Relaxed structures: MgHgSn2P4

In MgHgSn2P4, one Sn atom in 8 (site 2 of 2) was replaced by In, Pb or Bi. All runs used one cell of 32 atoms, in which the atoms and the lattice relaxed.

In substituting for Sn (site 2 of 2) in MgHgSn2P4 (I-4), 1 in 8, relaxed in r2SCAN:
{"group": "I-4", "cell": {"a": 8.322, "c": 23.296}, "sites": [["Hg", "4e", 0, 0, 0.2521], ["Hg", "4f", 0, 0.5, 0.5021], ["In", "2d", 0, 0.5, 0.75], ["Mg", "8g", 0.2482, 0.25, 0.375], ["P", "8g", 0.0006, 0.7507, 0.4382], ["P", "8g", 0.0007, 0.2528, 0.6856], ["P", "8g", 0.0014, 0.2523, 0.1873], ["P", "8g", 0.0015, 0.7549, 0.9361], ["Sn", "2a", 0, 0, 0], ["Sn", "2b", 0, 0, 0.5], ["Sn", "2c", 0, 0.5, 0.25], ["Sn", "8g", 0.2474, 0.7511, 0.3748]]}

In substituting for Sn (site 2 of 2) in MgHgSn2P4 (I-4), 1 in 8, relaxed in PBEsol:
{"group": "I-4", "cell": {"a": 8.284, "c": 23.21}, "sites": [["Hg", "4e", 0, 0, 0.252], ["Hg", "4f", 0, 0.5, 0.5022], ["In", "2d", 0, 0.5, 0.75], ["Mg", "8g", 0.2478, 0.2497, 0.3749], ["P", "8g", 0.0004, 0.2516, 0.6862], ["P", "8g", 0.0004, 0.7489, 0.4385], ["P", "8g", 0.001, 0.2505, 0.1876], ["P", "8g", 0.001, 0.7533, 0.9363], ["Sn", "2a", 0, 0, 0], ["Sn", "2b", 0, 0, 0.5], ["Sn", "2c", 0, 0.5, 0.25], ["Sn", "8g", 0.2474, 0.7512, 0.3748]]}

Pb substituting for Sn (site 2 of 2) in MgHgSn2P4 (I-4), 1 in 8, relaxed in r2SCAN:
{"group": "I-4", "cell": {"a": 8.379, "c": 23.146}, "sites": [["Hg", "4e", 0, 0, 0.2499], ["Hg", "4f", 0, 0.5, 0.5017], ["Mg", "8g", 0.2481, 0.7495, 0.1242], ["P", "8g", 0.0003, 0.7521, 0.438], ["P", "8g", 0.0008, 0.2468, 0.6845], ["P", "8g", 0.0013, 0.254, 0.1869], ["P", "8g", 0.0024, 0.7551, 0.9364], ["Pb", "2d", 0, 0.5, 0.75], ["Sn", "2a", 0, 0, 0], ["Sn", "2b", 0, 0, 0.5], ["Sn", "2c", 0, 0.5, 0.25], ["Sn", "8g", 0.2474, 0.7487, 0.3756]]}

Pb substituting for Sn (site 2 of 2) in MgHgSn2P4 (I-4), 1 in 8, relaxed in PBEsol:
{"group": "I-4", "cell": {"a": 8.343, "c": 23.056}, "sites": [["Hg", "4e", 0, 0, 0.2499], ["Hg", "4f", 0, 0.5, 0.5017], ["Mg", "8g", 0.2479, 0.7495, 0.1242], ["P", "8g", 0, 0.2496, 0.4383], ["P", "8g", 0.0003, 0.2453, 0.6849], ["P", "8g", 0.001, 0.2522, 0.1872], ["P", "8g", 0.0021, 0.7534, 0.9367], ["Pb", "2d", 0, 0.5, 0.75], ["Sn", "2a", 0, 0, 0], ["Sn", "2b", 0, 0, 0.5], ["Sn", "2c", 0, 0.5, 0.25], ["Sn", "8g", 0.2473, 0.7488, 0.3755]]}

Bi substituting for Sn (site 2 of 2) in MgHgSn2P4 (I-4), 1 in 8, relaxed in r2SCAN:
{"group": "I-4", "cell": {"a": 8.391, "c": 23.245}, "sites": [["Bi", "2d", 0, 0.5, 0.75], ["Hg", "4e", 0, 0, 0.2475], ["Hg", "4f", 0, 0.5, 0.5036], ["Mg", "8g", 0.2484, 0.2515, 0.3763], ["P", "8g", 0.0009, 0.2555, 0.1864], ["P", "8g", 0.0011, 0.25, 0.4394], ["P", "8g", 0.0022, 0.2385, 0.6834], ["P", "8g", 0.0033, 0.7563, 0.9358], ["Sn", "2a", 0, 0, 0], ["Sn", "2b", 0, 0, 0.5], ["Sn", "2c", 0, 0.5, 0.25], ["Sn", "8g", 0.2439, 0.7476, 0.3764]]}

Bi substituting for Sn (site 2 of 2) in MgHgSn2P4 (I-4), 1 in 8, relaxed in PBEsol:
{"group": "I-4", "cell": {"a": 8.355, "c": 23.149}, "sites": [["Bi", "2d", 0, 0.5, 0.75], ["Hg", "4e", 0, 0, 0.2473], ["Hg", "4f", 0, 0.5, 0.5034], ["Mg", "8g", 0.2485, 0.2514, 0.3762], ["P", "8g", 0.0006, 0.2539, 0.1866], ["P", "8g", 0.0015, 0.2516, 0.4396], ["P", "8g", 0.0018, 0.237, 0.6839], ["P", "8g", 0.003, 0.7545, 0.9361], ["Sn", "2a", 0, 0, 0], ["Sn", "2b", 0, 0, 0.5], ["Sn", "2c", 0, 0.5, 0.25], ["Sn", "8g", 0.244, 0.7478, 0.3763]]}
